Relaxed structures: Ni3Pd

Hydrostatic pressure was applied to Ni3Pd. The atoms and the lattice relaxed at each pressure.

Ni3Pd (Fm-3m), at 2.5 GPa, spin-polarized, relaxed in PBE (VASP):
{"group": "Fm-3m", "cell": {"a": 5.777}, "sites": [["Ni", "4b", 0, 0, 0.5], ["Ni", "8c", 0.25, 0.25, 0.25], ["Pd", "4a", 0, 0, 0]]}

Ni3Pd (Fm-3m), at 2.5 GPa, spin-polarized, relaxed in PBEsol (our DFT code):
{"group": "Fm-3m", "cell": {"a": 5.688}, "sites": [["Ni", "4b", 0, 0, 0.5], ["Ni", "8c", 0.25, 0.25, 0.25], ["Pd", "4a", 0, 0, 0]]}

Ni3Pd (Fm-3m), at 2.5 GPa, spin-polarized, relaxed in r2SCAN (our DFT code):
{"group": "Fm-3m", "cell": {"a": 5.72}, "sites": [["Ni", "4b", 0, 0, 0.5], ["Ni", "8c", 0.25, 0.25, 0.25], ["Pd", "4a", 0, 0, 0]]}

Ni3Pd (Fm-3m), at 5 GPa, spin-polarized, relaxed in PBE (VASP):
{"group": "Fm-3m", "cell": {"a": 5.752}, "sites": [["Ni", "4b", 0, 0, 0.5], ["Ni", "8c", 0.25, 0.25, 0.25], ["Pd", "4a", 0, 0, 0]]}

Ni3Pd (Fm-3m), at 5 GPa, spin-polarized, relaxed in PBEsol (our DFT code):
{"group": "Fm-3m", "cell": {"a": 5.666}, "sites": [["Ni", "4b", 0, 0, 0.5], ["Ni", "8c", 0.25, 0.25, 0.25], ["Pd", "4a", 0, 0, 0]]}

Ni3Pd (Fm-3m), at 5 GPa, spin-polarized, relaxed in r2SCAN (our DFT code):
{"group": "Fm-3m", "cell": {"a": 5.698}, "sites": [["Ni", "4b", 0, 0, 0.5], ["Ni", "8c", 0.25, 0.25, 0.25], ["Pd", "4a", 0, 0, 0]]}

Ni3Pd (Fm-3m), at 7.5 GPa, spin-polarized, relaxed in PBE (VASP):
{"group": "Fm-3m", "cell": {"a": 5.729}, "sites": [["Ni", "4b", 0, 0, 0.5], ["Ni", "8c", 0.25, 0.25, 0.25], ["Pd", "4a", 0, 0, 0]]}

Ni3Pd (Fm-3m), at 7.5 GPa, spin-polarized, relaxed in PBEsol (our DFT code):
{"group": "Fm-3m", "cell": {"a": 5.646}, "sites": [["Ni", "4b", 0, 0, 0.5], ["Ni", "8c", 0.25, 0.25, 0.25], ["Pd", "4a", 0, 0, 0]]}

Ni3Pd (Fm-3m), at 7.5 GPa, spin-polarized, relaxed in r2SCAN (our DFT code):
{"group": "Fm-3m", "cell": {"a": 5.677}, "sites": [["Ni", "4b", 0, 0, 0.5], ["Ni", "8c", 0.25, 0.25, 0.25], ["Pd", "4a", 0, 0, 0]]}
